Relaxed structures: YTi2Co3

In YTi2Co3, one Ti atom in 8 was replaced by Sc, V or Hf. All runs used one cell of 24 atoms, in which the atoms and the lattice relaxed.

YTi2Co3 (P4/mmm), relaxed in HSE06:
{"group": "P4/mmm", "cell": {"a": 2.968, "c": 9.83}, "sites": [["Co", "1d", 0.5, 0.5, 0.5], ["Co", "2h", 0.5, 0.5, 0.2175], ["Ti", "2g", 0, 0, 0.3437], ["Y", "1a", 0, 0, 0]]}

Sc substituting for Ti in YTi2Co3 (P4/mmm), 1 in 8, spin-polarized, relaxed in r2SCAN:
{"group": "I4mm", "cell": {"a": 6.195, "c": 19.139}, "sites": [["Co", "8c", 0.2425, 0.2425, 0.6017], ["Co", "8c", 0.2435, 0.2435, 0.7515], ["Co", "8c", 0.2496, 0.2496, 0.3969], ["Sc", "2a", 0, 0, 0.1721], ["Ti", "2a", 0, 0, 0.329], ["Ti", "2a", 0, 0, 0.6721], ["Ti", "2a", 0, 0, 0.8287], ["Ti", "4b", 0, 0.5, 0.1714], ["Ti", "4b", 0, 0.5, 0.3279], ["Y", "2a", 0, 0, 0.0002], ["Y", "2a", 0, 0, 0.4993], ["Y", "4b", 0, 0.5, 0.4998]]}

Sc substituting for Ti in YTi2Co3 (P4/mmm), 1 in 8, spin-polarized, relaxed in PBEsol:
{"group": "I4mm", "cell": {"a": 5.992, "c": 19.257}, "sites": [["Co", "8c", 0.2415, 0.2415, 0.605], ["Co", "8c", 0.2438, 0.2438, 0.7514], ["Co", "8c", 0.2497, 0.2497, 0.3932], ["Sc", "2a", 0, 0, 0.1733], ["Ti", "2a", 0, 0, 0.3296], ["Ti", "2a", 0, 0, 0.6731], ["Ti", "2a", 0, 0, 0.8287], ["Ti", "4b", 0, 0.5, 0.1711], ["Ti", "4b", 0, 0.5, 0.3273], ["Y", "2a", 0, 0, 0.002], ["Y", "2a", 0, 0, 0.502], ["Y", "4b", 0, 0.5, 0.4981]]}

Sc substituting for Ti in YTi2Co3 (P4/mmm), 1 in 8, spin-polarized, relaxed in HSE06:
{"group": "I4mm", "cell": {"a": 6.304, "c": 19.335}, "sites": [["Co", "8c", 0.2431, 0.2431, 0.6001], ["Co", "8c", 0.2445, 0.2445, 0.7516], ["Co", "8c", 0.2499, 0.2499, 0.3985], ["Sc", "2a", 0, 0, 0.1719], ["Ti", "2a", 0, 0, 0.3295], ["Ti", "2a", 0, 0, 0.6721], ["Ti", "2a", 0, 0, 0.8291], ["Ti", "4b", 0, 0.5, 0.171], ["Ti", "4b", 0, 0.5, 0.3282], ["Y", "2a", 0, 0, 0.4991], ["Y", "2a", 0, 0, 0.9999], ["Y", "4b", 0, 0.5, 0.4997]]}

V substituting for Ti in YTi2Co3 (P4/mmm), 1 in 8, spin-polarized, relaxed in r2SCAN:
24
Lattice="0 6.1489 -0.0004 -6.1489 0 -0.0004 3.0751 3.0738 9.5159" pbc="T T T"
Y -0.016 0.006 0.005
Y -3.088 3.079 0.015
Y -0.014 3.081 0.019
Y -3.09 6.153 0.019
Co -4.661 1.507 2.01
Co -1.516 1.506 2.01
Co -4.661 4.651 2.012
Co -1.516 4.651 2.01
Ti -3.088 3.079 3.276
Ti -0.014 3.079 3.292
Ti -3.088 6.153 3.292
V -0.014 6.153 3.286
Co -1.525 4.643 4.753
Co 1.497 4.643 4.754
Co -1.525 7.664 4.753
Co 1.496 7.664 4.753
Ti -0.014 6.154 6.249
Ti -3.089 3.079 6.25
Ti -0.014 3.079 6.263
Ti -3.089 6.154 6.262
Co -1.552 4.616 7.555
Co 1.524 4.616 7.553
Co -1.552 7.691 7.555
Co 1.523 7.692 7.555

V substituting for Ti in YTi2Co3 (P4/mmm), 1 in 8, spin-polarized, relaxed in PBEsol:
24
Lattice="0 5.916 -0.0001 -5.916 0 -0.0001 2.9581 2.9579 9.7197" pbc="T T T"
Y -0.014 2.963 0.201
Y -2.972 5.921 0.201
Co -4.495 1.44 2.161
Co -1.449 1.44 2.161
Co -4.495 4.486 2.161
Co -1.449 4.485 2.161
Ti -2.972 2.963 3.301
V -0.014 5.921 3.319
Ti -0.014 2.963 3.43
Ti -2.972 5.921 3.43
Co -1.478 4.457 4.858
Co 1.45 4.456 4.858
Co -1.478 7.385 4.858
Co 1.45 7.385 4.858
Ti -2.972 2.963 6.316
Ti -0.014 5.921 6.307
Ti -0.014 2.963 6.424
Ti -2.972 5.921 6.424
Co -1.494 4.441 7.622
Co 1.466 4.441 7.622
Co -1.494 7.401 7.622
Co 1.466 7.401 7.622
Y -2.972 2.963 9.549
Y -0.014 5.921 9.53

Hf substituting for Ti in YTi2Co3 (P4/mmm), 1 in 8, spin-polarized, relaxed in r2SCAN:
{"group": "I4mm", "cell": {"a": 6.203, "c": 19.149}, "sites": [["Co", "8c", 0.2436, 0.2436, 0.6021], ["Co", "8c", 0.2455, 0.2455, 0.7511], ["Co", "8c", 0.2499, 0.2499, 0.3966], ["Hf", "2a", 0, 0, 0.1719], ["Ti", "2a", 0, 0, 0.33], ["Ti", "2a", 0, 0, 0.6724], ["Ti", "2a", 0, 0, 0.8288], ["Ti", "4b", 0, 0.5, 0.1714], ["Ti", "4b", 0, 0.5, 0.3285], ["Y", "2a", 0, 0, 0.4996], ["Y", "2a", 0, 0, 0.9989], ["Y", "4b", 0, 0.5, 0.4998]]}

Hf substituting for Ti in YTi2Co3 (P4/mmm), 1 in 8, spin-polarized, relaxed in PBEsol:
{"group": "I4mm", "cell": {"a": 6.0, "c": 19.283}, "sites": [["Co", "8c", 0.2413, 0.2413, 0.6054], ["Co", "8c", 0.2456, 0.2456, 0.7512], ["Co", "8c", 0.2497, 0.2497, 0.893], ["Hf", "2a", 0, 0, 0.1723], ["Ti", "2a", 0, 0, 0.3302], ["Ti", "2a", 0, 0, 0.6734], ["Ti", "2a", 0, 0, 0.8283], ["Ti", "4b", 0, 0.5, 0.1717], ["Ti", "4b", 0, 0.5, 0.328], ["Y", "2a", 0, 0, 0.5007], ["Y", "2a", 0, 0, 0.9983], ["Y", "4b", 0, 0.5, 0.4995]]}

Hf substituting for Ti in YTi2Co3 (P4/mmm), 1 in 8, spin-polarized, relaxed in HSE06:
{"group": "I4mm", "cell": {"a": 6.297, "c": 19.36}, "sites": [["Co", "8c", 0.244, 0.244, 0.6006], ["Co", "8c", 0.246, 0.246, 0.7513], ["Co", "8c", 0.2499, 0.2499, 0.3982], ["Hf", "2a", 0, 0, 0.1715], ["Ti", "2a", 0, 0, 0.3299], ["Ti", "2a", 0, 0, 0.6722], ["Ti", "2a", 0, 0, 0.8294], ["Ti", "4b", 0, 0.5, 0.1708], ["Ti", "4b", 0, 0.5, 0.3286], ["Y", "2a", 0, 0, 0.4991], ["Y", "2a", 0, 0, 0.9991], ["Y", "4b", 0, 0.5, 0.4999]]}
